Relaxed structures: SnPtS4

In a sheet of SnPtS4, a fraction x of the S atoms was replaced by Se. Every composition used one cell of 12 atoms with 8 of these sites, and the atoms and the in-plane lattice relaxed.

A sheet of Sn2Pt2Se3S5, relaxed in PBE (GPAW):
12
Lattice="6.3796 3.6943 0 -6.3796 3.6943 0 0 0 15.8878" pbc="T T F"
Se -4.38 3.694 6.388
Se 1.996 3.694 6.409
S -0.933 1.841 6.689
S -0.933 5.547 6.689
Pt -0.014 3.694 7.947
Pt -0.001 0 7.953
Sn -3.181 1.859 7.967
Sn -3.181 5.529 7.967
S 0.927 1.846 9.212
S 0.927 5.542 9.212
S -1.992 3.694 9.357
Se 4.386 3.694 9.534

A sheet of Sn2Pt2Se5S3, relaxed in PBE (GPAW):
12
Lattice="6.4525 3.7373 0 -6.4525 3.7373 0 0 0 15.9276" pbc="T T F"
Se -4.441 3.741 6.406
Se 2.011 3.733 6.406
S -0.946 1.869 6.673
S -0.931 5.606 6.734
Sn -3.202 1.869 7.923
Pt -0.008 0.018 7.958
Pt -0.008 3.719 7.958
Sn -3.223 5.606 7.957
S 0.936 1.869 9.194
Se 0.95 5.606 9.347
Se -2.022 3.725 9.505
Se 4.431 3.75 9.505

A sheet of SnPtSe3S, relaxed in PBE (GPAW):
12
Lattice="6.4941 3.7589 0 -6.4941 3.7589 0 0 0 15.9475" pbc="T T F"
Se -4.469 3.768 6.437
Se 2.025 3.75 6.437
Se -0.958 5.638 6.549
S -0.931 1.879 6.762
Pt 0 0 7.974
Sn -3.247 1.879 7.974
Sn 3.247 1.879 7.974
Pt 0 3.759 7.974
S 0.931 5.638 9.186
Se 0.958 1.879 9.399
Se -2.025 3.768 9.51
Se 4.469 3.75 9.51
